Trigonal Ti3Cr3Al2C4 from first principles

This crystal was derived from Ti3Ta3Al2C4 (P3m1; itself made from Ti3AlC2 by substitution) by replacing Ta by Nb, then replacing Nb by Cr.

Method
We optimised the atoms and lattice with plane-wave PBE in VASP, keeping the symmetry. For comparison we relaxed it with the machine-learned potential PET-OMat-S.

Computing times, on virtual CPUs of a shared server
Method | k-points | One run
PBE (VASP) | 11×11×2 | 5.4 min on 2 CPUs
PET-OMat-S | n/a | under 1 s on 1 CPU
One run is the wall time to compute the 12-atom cell from scratch, at fixed geometry with those k-points, plus any analysis of its bands, orbitals and charges, which differs between methods.

The formation energy's elemental references include diamond-cubic C. The spins were started parallel, and another order may lie lower.

Structure
data_Ti3Cr3Al2C4
_symmetry_space_group_name_H-M 'P3m1'
_symmetry_Int_Tables_number 156
_cell_length_a 2.996
_cell_length_b 2.996
_cell_length_c 17.864
_cell_angle_alpha 90
_cell_angle_beta 90
_cell_angle_gamma 120
loop_
_atom_site_label
_atom_site_fract_x
_atom_site_fract_y
_atom_site_fract_z
C1 0.3333 0.6667 0.4232
C2 0.6667 0.3333 0.9365
C3 0.3333 0.6667 0.0833
C4 0.6667 0.3333 0.5545
Al1 0 0 0.7459
Al2 0 0 0.2538
Ti1 0.3333 0.6667 0.8741
Ti2 0.3333 0.6667 0.6179
Ti3 0 0 0.0096
Cr1 0.6667 0.3333 0.3727
Cr2 0.6667 0.3333 0.1366
Cr3 0 0 0.492

Properties
Formation energy (eV/atom): PBE gives −0.456, PET-OMat-S gives −0.457
Spin moment per atom (μB): PBE gives 0.27
Volume per atom (Å³): PBE gives 11.57, PET-OMat-S gives 11.55
Bulk modulus (GPa): PET-OMat-S gives 166

It has no band gap in PBE, and the states at the Fermi level are mainly Cr d and Ti d. Local-orbital PBE in the program CP2K has no result, as it didn't converge within the allowed steps.

Stability
At 0 K, PET-OMat-S finds no imaginary vibration in a supercell of 48 atoms.